Relaxed structures: InF3

In strained InF3, one In atom in 8 was replaced by Mg or Pb. All runs used one cell of 32 atoms, in which the atoms and the lattice normal to the strained plane relaxed.

InF3 (R-3c), under -1.5% of biaxial strain in the (0001) plane, relaxed in PBEsol (Quantum ESPRESSO):
{"group": "R-3c", "cell": {"a": 5.265, "c": 14.677}, "sites": [["F", "18e", 0, 0.3665, 0.25], ["In", "6b", 0, 0, 0]]}

Mg substituting for In in InF3 (R-3c), under -1.5% of biaxial strain in the (0001) plane, 1 in 8, spin-polarized, relaxed in PBEsol (Quantum ESPRESSO):
{"group": "R-3", "cell": {"a": 10.53, "c": 14.624}, "sites": [["F", "18f", 0.0029, 0.1851, 0.7476], ["F", "18f", 0.0058, 0.3188, 0.2459], ["F", "18f", 0.0145, 0.1659, 0.4162], ["F", "18f", 0.0282, 0.8644, 0.9192], ["In", "3b", 0, 0, 0.5], ["In", "9d", 0, 0.5, 0.5], ["In", "9e", 0, 0.5, 0], ["Mg", "3a", 0, 0, 0]]}

Pb substituting for In in InF3 (R-3c), under -1.5% of biaxial strain in the (0001) plane, 1 in 8, spin-polarized, relaxed in PBEsol (Quantum ESPRESSO):
{"group": "R-3", "cell": {"a": 10.53, "c": 14.907}, "sites": [["F", "18f", 0.002, 0.8167, 0.2489], ["F", "18f", 0.0035, 0.8339, 0.9096], ["F", "18f", 0.0072, 0.6875, 0.7446], ["F", "18f", 0.0213, 0.168, 0.4176], ["In", "3b", 0, 0, 0.5], ["In", "9d", 0, 0.5, 0.5], ["In", "9e", 0, 0.5, 0], ["Pb", "3a", 0, 0, 0]]}
